Crystal record: CrRuIrGa (F-43m)

The starting structure is a calculated one from the Alexandria database (agm001310360).

Method
We optimised the atoms and lattice with plane-wave PBEsol in our DFT code, keeping the symmetry. We then ran the hybrid HSE06 (our DFT code) on the result. For comparison we relaxed it with the machine-learned potential PET-OMat-S.

Computing times, on virtual CPUs of a shared AMD EPYC server
Method | k-points | One run
PBEsol (our DFT code) | 11×11×11 | 38 s on 1 CPU
r2SCAN (our DFT code) | 11×11×11 | 29 s on 1 CPU
OFR2 (VASP) | 11×11×11 | not given
HSE06 (our DFT code) | 10×10×10 | 96 s on 8 CPUs
PET-OMat-S | n/a | under 1 s on 1 CPU
PBEsol+DMFT (w2dynamics) | 10×10×10 | not given
One run is the wall time to compute the 4-atom cell from scratch, at fixed geometry with those k-points, plus any analysis of its bands, orbitals and charges, which differs between methods. DMFT's k-points and times are for primitive cells, which can have fewer atoms, and one run covers its bands and all the iterations of its loop.

HSE06 tends to make a metal's bands too wide and its moments too large, so a GGA is often nearer to measurement. The density of states is a broadened average over interpolated bands, and can be 20% or more from the value at the Fermi level itself. Bulk CrRuIrGa was computed with parallel spins. At its relaxed geometry under PBEsol, the lower of two antiparallel starts ends about 45 meV per magnetic atom lower, so the moment, gap and stability given are not the ground state's.

Structure
data_CrRuIrGa
_symmetry_space_group_name_H-M 'F-43m'
_symmetry_Int_Tables_number 216
_cell_length_a 5.965
_cell_length_b 5.965
_cell_length_c 5.965
_cell_angle_alpha 90
_cell_angle_beta 90
_cell_angle_gamma 90
loop_
_atom_site_label
_atom_site_fract_x
_atom_site_fract_y
_atom_site_fract_z
Cr1 0 0 0
Ga1 0 0 0.5
Ru1 0.25 0.25 0.25
Ir1 0.25 0.25 0.75

Properties
Formation energy (eV/atom): PBEsol gives −0.240, PET-OMat-S gives −0.260
Spin moment per atom (μB): PBEsol gives 0.51, HSE06 gives 0.51
Volume per atom (Å³): PBEsol gives 13.27, PET-OMat-S gives 13.80
Bulk modulus (GPa): PBEsol gives 260, PET-OMat-S gives 234
Density of states at E_F (states/eV per atom): PBEsol gives 0.43, HSE06 gives 0.11

It has no band gap in PBEsol, and the states at the Fermi level are mainly Cr d. It has none in HSE06 either. LDA in the program GPAW disagrees on the density of states at E_F, giving 0.63 states/eV per atom. Local-orbital LDA in the program SIESTA disagrees on the density of states at E_F, giving 0.62 states/eV per atom. Dynamical mean-field theory (PBEsol+DMFT in w2dynamics; U = 4.5 eV and J = 0.7 eV on Cr d; U = 4.7 eV and J = 0.62 eV on Ru d) describes the paramagnet at 600 K. Such results depend on U and J. The paramagnet is a metal whose carriers scatter strongly off the large moments of Cr, so no mass enhancement is given. It has unscreened d moments of up to 2.4 μB.

Stability
At 0 K, PBEsol finds no imaginary vibration at the zone centre.